Relaxed structures: MnS2

In MnS2, a fraction x of the Mn atoms was replaced by Mo. Every composition used one cell of 12 atoms with 4 of these sites, and the atoms and the lattice relaxed.

MnS2 (R-3m), spin-polarized, relaxed in r2SCAN+rVV10:
{"group": "R-3m", "cell": {"a": 3.353, "c": 17.251}, "sites": [["Mn", "3a", 0, 0, 0], ["S", "6c", 0, 0, 0.2574]]}

Mn3MoS8 (R-3m), spin-polarized, unstable to distortion according to a learned potential, relaxed in rVV10 (doubtful):
{"group": "R-3m", "cell": {"a": 6.636, "c": 17.596}, "sites": [["Mn", "9e", 0, 0.5, 0], ["Mo", "3a", 0, 0, 0], ["S", "6c", 0, 0, 0.2568], ["S", "18h", 0.0117, 0.5059, 0.2526]]}

MnMoS4 (P2/m), spin-polarized, relaxed in r2SCAN+rVV10:
{"group": "P2/m", "cell": {"a": 5.994, "b": 3.311, "c": 6.073, "beta": 108.39}, "sites": [["Mn", "1e", 0.5, 0.5, 0], ["Mo", "1a", 0, 0, 0], ["S", "2m", 0.2628, 0, 0.764], ["S", "2n", 0.2559, 0.5, 0.2442]]}

MnMoS4 (P2/m), spin-polarized, relaxed in rVV10 (doubtful):
{"group": "P2/m", "cell": {"a": 5.685, "b": 3.29, "c": 6.225, "beta": 106.82}, "sites": [["Mn", "1e", 0.5, 0.5, 0], ["Mo", "1a", 0, 0, 0], ["S", "2m", 0.2696, 0, 0.7595], ["S", "2n", 0.2578, 0.5, 0.2508]]}

MnMo3S8 (R-3m), spin-polarized, unstable to distortion according to a learned potential, relaxed in rVV10:
{"group": "R-3m", "cell": {"a": 6.56, "c": 18.05}, "sites": [["Mn", "3a", 0, 0, 0], ["Mo", "9e", 0, 0.5, 0], ["S", "6c", 0, 0, 0.2472], ["S", "18h", 0.0112, 0.5056, 0.7497]]}

MoS2 (R-3m), relaxed in r2SCAN+rVV10:
{"group": "R-3m", "cell": {"a": 3.191, "c": 18.244}, "sites": [["Mo", "3a", 0, 0, 0], ["S", "6c", 0, 0, 0.2474]]}
